Relaxed structures: BaPtZn

One point defect at a time was put into BaPtZn: Zn vacancy; Ba vacancy; Pt vacancy. The perfect cell has 24 atoms. Its lattice was held, and the atoms relaxed.

A neutral Zn vacancy in BaPtZn (P63/mmc), 24-atom cell, relaxed in r2SCAN:
{"group": "P-6m2", "cell": {"a": 8.868, "c": 9.187}, "sites": [["Ba", "2g", 0, 0, 0.2546], ["Ba", "6n", 0.5037, 0.0074, 0.2554], ["Pt", "1d", "1/3", "2/3", 0.5], ["Pt", "1e", "2/3", "1/3", 0], ["Pt", "3j", 0.1673, 0.3345, 0], ["Pt", "3k", 0.3094, 0.1547, 0.5], ["Zn", "1c", "1/3", "2/3", 0], ["Zn", "3j", 0.3315, 0.1657, 0], ["Zn", "3k", 0.17, 0.34, 0.5]]}

A neutral Zn vacancy in BaPtZn (P63/mmc), 24-atom cell, relaxed in PBEsol:
{"group": "P-6m2", "cell": {"a": 8.801, "c": 8.974}, "sites": [["Ba", "2h", "1/3", "2/3", 0.2553], ["Ba", "6n", 0.325, 0.1625, 0.256], ["Pt", "1a", 0, 0, 0], ["Pt", "1f", "2/3", "1/3", 0.5], ["Pt", "3j", 0.5005, 0.001, 0], ["Pt", "3k", 0.1754, 0.3508, 0.5], ["Zn", "1e", "2/3", "1/3", 0], ["Zn", "3j", 0.1677, 0.3353, 0], ["Zn", "3k", 0.5024, 0.0048, 0.5]]}

A neutral Zn vacancy in BaPtZn (P63/mmc), 24-atom cell, relaxed in r2SCAN+SOC:
{"group": "P-6m2", "cell": {"a": 8.852, "c": 9.192}, "sites": [["Ba", "2g", 0, 0, 0.2545], ["Ba", "6n", 0.5039, 0.0077, 0.2559], ["Pt", "1d", "1/3", "2/3", 0.5], ["Pt", "1e", "2/3", "1/3", 0], ["Pt", "3j", 0.1673, 0.3345, 0], ["Pt", "3k", 0.3103, 0.1552, 0.5], ["Zn", "1c", "1/3", "2/3", 0], ["Zn", "3j", 0.3317, 0.1659, 0], ["Zn", "3k", 0.1699, 0.3398, 0.5]]}

A neutral Ba vacancy in BaPtZn (P63/mmc), 24-atom cell, relaxed in r2SCAN:
{"group": "P-3m1", "cell": {"a": 8.868, "c": 9.187}, "sites": [["Ba", "1b", 0, 0, 0.5], ["Ba", "3e", 0, 0.5, 0], ["Ba", "3f", 0, 0.5, 0.5], ["Pt", "2d", "1/3", "2/3", 0.7581], ["Pt", "6i", 0.1692, 0.3385, 0.2595], ["Zn", "2d", "1/3", "2/3", 0.253], ["Zn", "6i", 0.162, 0.324, 0.7564]]}

A neutral Ba vacancy in BaPtZn (P63/mmc), 24-atom cell, relaxed in PBEsol:
{"group": "P-3m1", "cell": {"a": 8.801, "c": 8.974}, "sites": [["Ba", "1b", 0, 0, 0.5], ["Ba", "3e", 0, 0.5, 0], ["Ba", "3f", 0, 0.5, 0.5], ["Pt", "2d", "1/3", "2/3", 0.7583], ["Pt", "6i", 0.1692, 0.3385, 0.2597], ["Zn", "2d", "1/3", "2/3", 0.2529], ["Zn", "6i", 0.1621, 0.3242, 0.7571]]}

A neutral Ba vacancy in BaPtZn (P63/mmc), 24-atom cell, relaxed in r2SCAN+SOC:
{"group": "P-3m1", "cell": {"a": 8.852, "c": 9.192}, "sites": [["Ba", "1b", 0, 0, 0.5], ["Ba", "3e", 0, 0.5, 0], ["Ba", "3f", 0, 0.5, 0.5], ["Pt", "2d", "1/3", "2/3", 0.7581], ["Pt", "6i", 0.1692, 0.3383, 0.2592], ["Zn", "2d", "1/3", "2/3", 0.2532], ["Zn", "6i", 0.1621, 0.3242, 0.7564]]}

A neutral Pt vacancy in BaPtZn (P63/mmc), 24-atom cell, relaxed in r2SCAN:
{"group": "P-6m2", "cell": {"a": 8.868, "c": 9.187}, "sites": [["Ba", "2h", "1/3", "2/3", 0.2563], ["Ba", "6n", 0.3358, 0.1679, 0.2501], ["Pt", "1f", "2/3", "1/3", 0.5], ["Pt", "3j", 0.5028, 0.0057, 0], ["Pt", "3k", 0.1661, 0.3323, 0.5], ["Zn", "1b", 0, 0, 0.5], ["Zn", "1e", "2/3", "1/3", 0], ["Zn", "3j", 0.1767, 0.3535, 0], ["Zn", "3k", 0.5003, 0.0006, 0.5]]}

A neutral Pt vacancy in BaPtZn (P63/mmc), 24-atom cell, relaxed in PBEsol:
{"group": "P-6m2", "cell": {"a": 8.801, "c": 8.974}, "sites": [["Ba", "2g", 0, 0, 0.2536], ["Ba", "6n", 0.0032, 0.5016, 0.251], ["Pt", "1d", "1/3", "2/3", 0.5], ["Pt", "3j", 0.1691, 0.3382, 0], ["Pt", "3k", 0.3346, 0.1673, 0.5], ["Zn", "1c", "1/3", "2/3", 0], ["Zn", "1f", "2/3", "1/3", 0.5], ["Zn", "3j", 0.3197, 0.1598, 0], ["Zn", "3k", 0.1665, 0.333, 0.5]]}

A neutral Pt vacancy in BaPtZn (P63/mmc), 24-atom cell, relaxed in r2SCAN+SOC:
{"group": "P-6m2", "cell": {"a": 8.852, "c": 9.192}, "sites": [["Ba", "2g", 0, 0, 0.257], ["Ba", "6n", 0.0026, 0.5013, 0.2503], ["Pt", "1d", "1/3", "2/3", 0.5], ["Pt", "3j", 0.1696, 0.3392, 0], ["Pt", "3k", 0.3345, 0.1673, 0.5], ["Zn", "1c", "1/3", "2/3", 0], ["Zn", "1f", "2/3", "1/3", 0.5], ["Zn", "3j", 0.3112, 0.1556, 0], ["Zn", "3k", 0.167, 0.334, 0.5]]}
